Relaxed structures: ZnIn2GeO6

One point defect at a time was put into ZnIn2GeO6: Cu interstitial; He interstitial. The perfect cell has 40 atoms. Its lattice was held, and the atoms relaxed.

A neutral Cu interstitial in ZnIn2GeO6 (R3), 40-atom cell, relaxed in r2SCAN:
41
Lattice="0 -6.0877 -4.6419 -5.2721 -3.0438 4.6419 -5.2721 3.0438 -4.6419" pbc="T T T"
Zn -5.273 -3.061 -9.217
O -6.326 -4.768 -6.36
O -3.261 -3.085 -6.367
O -6.304 -1.303 -6.359
In -5.263 -3.066 -5.755
Zn -7.707 -1.544 -4.671
Zn -2.692 -1.498 -4.678
O -4.571 -1.74 -4.088
O -4.572 -4.345 -4.027
O -6.785 -3.073 -4.038
O -7.074 -6.394 -3.915
O -1.833 -6.345 -3.888
O -9.897 -4.373 -3.877
O -1.446 -2.88 -3.938
O -7.277 0.216 -3.925
O -4.13 1.599 -3.916
In -7.922 -4.603 -3.164
In -2.633 -4.519 -3.231
In -5.311 0.019 -3.175
Ge -5.326 -2.992 -2.87
O -3.65 -3.002 -1.973
O -6.17 -4.343 -1.792
O -5.991 -1.584 -1.829
O -3.325 -6.064 -1.724
O -3.675 0.217 -1.706
O -6.412 -7.849 -1.597
O -8.908 -3.301 -1.641
O -0.636 -1.585 -1.596
O -8.888 0.286 -1.599
In -5.311 -6.208 -0.976
In -7.92 -1.527 -0.976
In -2.633 -1.447 -0.93
Cu -4.601 -3.778 -0.524
Zn -5.282 0.02 -0.046
O -4.181 -1.442 0.75
O -7.241 -2.876 0.767
O -4.278 -4.822 1.006
In -5.324 -3.012 1.716
Ge -7.949 -1.547 1.991
Ge -2.675 -1.497 2.03
Ge -5.262 -6.089 2.071

A neutral Cu interstitial in ZnIn2GeO6 (R3), 40-atom cell, relaxed in PBEsol:
41
Lattice="0 -6.0971 -4.6391 -5.2803 -3.0486 4.6391 -5.2803 3.0486 -4.6391" pbc="T T T"
Zn -5.283 -3.066 -9.211
O -3.262 -3.082 -6.356
O -6.329 -4.782 -6.348
O -6.323 -1.312 -6.35
In -5.268 -3.073 -5.757
Zn -7.701 -1.541 -4.668
Zn -2.693 -1.498 -4.675
O -4.575 -1.742 -4.088
O -4.58 -4.353 -4.025
O -6.797 -3.082 -4.04
O -7.088 -6.399 -3.918
O -1.835 -6.352 -3.888
O -9.915 -4.377 -3.882
O -1.451 -2.883 -3.941
O -7.286 0.221 -3.928
O -4.139 1.6 -3.923
In -7.939 -4.609 -3.166
In -2.639 -4.526 -3.235
In -5.319 0.02 -3.177
Ge -5.337 -2.994 -2.86
O -3.653 -3.014 -1.96
O -6.189 -4.347 -1.772
O -5.999 -1.574 -1.82
O -3.331 -6.063 -1.718
O -3.69 0.217 -1.7
O -6.421 -7.874 -1.589
O -8.918 -3.312 -1.634
O -0.64 -1.577 -1.591
O -8.912 0.289 -1.589
In -5.323 -6.228 -0.988
In -7.935 -1.528 -0.987
In -2.641 -1.446 -0.933
Cu -4.594 -3.828 -0.532
Zn -5.294 0.021 -0.045
O -4.19 -1.441 0.745
O -7.251 -2.878 0.757
O -4.266 -4.82 1.021
In -5.332 -3.014 1.703
Ge -7.963 -1.549 1.987
Ge -2.68 -1.498 2.033
Ge -5.274 -6.096 2.071

A neutral He interstitial in ZnIn2GeO6 (R3), 40-atom cell, relaxed in r2SCAN:
{"group": "R3", "cell": {"a": 10.544, "c": 13.926}, "sites": [["Ge", "3a", 0, 0, 0.5306], ["Ge", "9b", 0.1645, 0.3337, 0.8562], ["He", "3a", 0, 0, 0.3638], ["In", "3a", 0, 0, 0.2162], ["In", "3a", 0, 0, 0.7404], ["In", "9b", 0.0001, 0.5025, 0.2301], ["In", "9b", 0.1676, 0.8323, 0.0688], ["O", "9b", 0.0042, 0.8135, 0.7923], ["O", "9b", 0.0164, 0.8533, 0.464], ["O", "9b", 0.0221, 0.3548, 0.456], ["O", "9b", 0.0293, 0.1878, 0.9489], ["O", "9b", 0.0329, 0.6866, 0.9501], ["O", "9b", 0.1449, 0.0063, 0.6205], ["O", "9b", 0.1564, 0.4713, 0.9446], ["O", "9b", 0.1734, 0.1474, 0.1193], ["Zn", "3a", 0, 0, 0.9987], ["Zn", "9b", 0.165, 0.3337, 0.3376]]}

A neutral He interstitial in ZnIn2GeO6 (R3), 40-atom cell, relaxed in PBEsol:
{"group": "R3", "cell": {"a": 10.561, "c": 13.917}, "sites": [["Ge", "3a", 0, 0, 0.5306], ["Ge", "9b", 0.1645, 0.3338, 0.856], ["He", "3a", 0, 0, 0.3646], ["In", "3a", 0, 0, 0.2158], ["In", "3a", 0, 0, 0.741], ["In", "9b", 0.0001, 0.5026, 0.2306], ["In", "9b", 0.1677, 0.8322, 0.0692], ["O", "9b", 0.0032, 0.8128, 0.7919], ["O", "9b", 0.0172, 0.8531, 0.4637], ["O", "9b", 0.0228, 0.3544, 0.4556], ["O", "9b", 0.0292, 0.1879, 0.9493], ["O", "9b", 0.0329, 0.6864, 0.9504], ["O", "9b", 0.1451, 0.0064, 0.621], ["O", "9b", 0.1567, 0.4717, 0.9448], ["O", "9b", 0.1729, 0.1469, 0.1184], ["Zn", "3a", 0, 0, 0.9981], ["Zn", "9b", 0.1648, 0.3335, 0.3374]]}
